Tetragonal V5Nb3 from first principles

This crystal was derived from V5Mo3 (P4/mmm) by replacing Mo by Nb.

How was it computed?
VASP relaxed the cell in r2SCAN, with PBE PAW potentials (V_sv, Nb_sv), a 500 eV cutoff, Gaussian smearing of 0.1 eV. A copy was also relaxed with PBEsol (VASP) and the machine-learned potential PET-OMAD-S.

Computing times, on virtual CPUs of a shared AMD EPYC server
Method | k-points | One run
r2SCAN (VASP) | 12×12×3 | 4 min on 4 CPUs
PBEsol (VASP) | 12×12×3 | 3.5 min on 2 CPUs
OFR2 (VASP) | 12×12×3 | 2.4 min on 4 CPUs
TPSS (VASP) | 12×12×3 | 43 min on 2 CPUs
PET-OMAD-S | n/a | under 1 s on 1 CPU
One run is the wall time to compute the 8-atom cell from scratch, at fixed geometry with those k-points, plus any analysis of its bands, orbitals and charges, which differs between methods.

The density of states is a broadened average over interpolated bands, and can be 20% or more from the value at the Fermi level itself.

Where are the atoms?
data_V5Nb3
_symmetry_space_group_name_H-M 'P4/mmm'
_symmetry_Int_Tables_number 123
_cell_length_a 3.1
_cell_length_b 3.1
_cell_length_c 12.571
_cell_angle_alpha 90
_cell_angle_beta 90
_cell_angle_gamma 90
loop_
_atom_site_label
_atom_site_fract_x
_atom_site_fract_y
_atom_site_fract_z
V1 0 0 0
V2 0 0 0.2602
V3 0.5 0.5 0.3686
Nb1 0 0 0.5
Nb2 0.5 0.5 0.1272

What does the calculation predict?
Formation energy (eV/atom): r2SCAN gives 0.046, PBEsol gives 0.044, PET-OMAD-S gives 0.047
Volume per atom (Å³): r2SCAN gives 15.10, PBEsol gives 14.69, PET-OMAD-S gives 14.69
Density of states at E_F (states/eV per atom): r2SCAN gives 1.54, PBEsol gives 1.58

It has no band gap in r2SCAN, and the states at the Fermi level are mainly V d and Nb d.

What is known of its stability?
At 0 K, PET-OMAD-S finds almost no stiffness against one strain. In r2SCAN it is unstable against its elements.